Mn3ZnF8 (P-42m)

This crystal was modelled from Mn3NiF8 (P-42m; itself made from MnF2 by substitution) by replacing Ni by Zn.

PBEsol: plane-wave DFT (GPAW), gave the structure
PET-OMat-S: machine-learned potential, relaxed for itself

Computing times, on virtual CPUs of a shared server
Method | k-points | One run
PBEsol (GPAW) | 7×7×6 | 3.9 min on 8 CPUs
PET-OMat-S | n/a | under 1 s on 1 CPU
One run is the wall time to compute the 12-atom cell from scratch, at fixed geometry with those k-points, plus any analysis of its bands, orbitals and charges, which differs between methods.

The relaxed crystal lies within 0.1 Å of the higher symmetry P-43m. In a test of crystals so near a higher symmetry, about one in twenty had stopped over 1 meV per atom short of its minimum. The formation energy's elemental references include antiferromagnetic fcc Mn. Bulk Mn3ZnF8 was computed with one antiparallel order, which can lower its symmetry. At its relaxed geometry under PBEsol, the parallel order ends about 30 meV per magnetic atom higher, and no other order was tried.

The crystal is tetragonal (P-42m). Its primitive cell in extended XYZ format, in Å:
12
Lattice="5.1663 0 0 0 5.1663 0 0 0 5.171" pbc="T T T"
F 1.467 3.699 4.037
F 3.699 1.467 4.037
F 4.088 4.088 3.681
F 1.078 1.078 3.681
F 3.699 3.699 1.134
F 4.088 1.078 1.49
F 1.078 4.088 1.49
F 1.467 1.467 1.134
Mn 0 0 0
Mn 0 2.583 2.586
Mn 2.583 0 2.586
Zn 2.583 2.583 0

Mn has 8 F at 2.13 to 2.36 Å; Zn has 8 F at 1.94 to 2.60 Å.

Band gap (eV): PBEsol gives 1.70
Formation energy (eV/atom): PBEsol gives −2.175
Spin moment per atom (μB): PBEsol gives 0.42
Volume per atom (Å³): PBEsol gives 11.50, PET-OMat-S gives 12.14
Bulk modulus (GPa): PET-OMat-S gives 87
Harmonic-mean electron mass (m_e): PBEsol gives 0.467

In PBEsol the valence edge is mainly Mn d; the conduction edge is mainly Mn s, F s and Zn s. In VASP, PBEsol gives a band gap of 1.87 eV. Local-orbital PBE in the program CP2K disagrees on the band gap, giving 2.15 eV.

At 0 K, PET-OMat-S finds no imaginary vibration at the zone centre.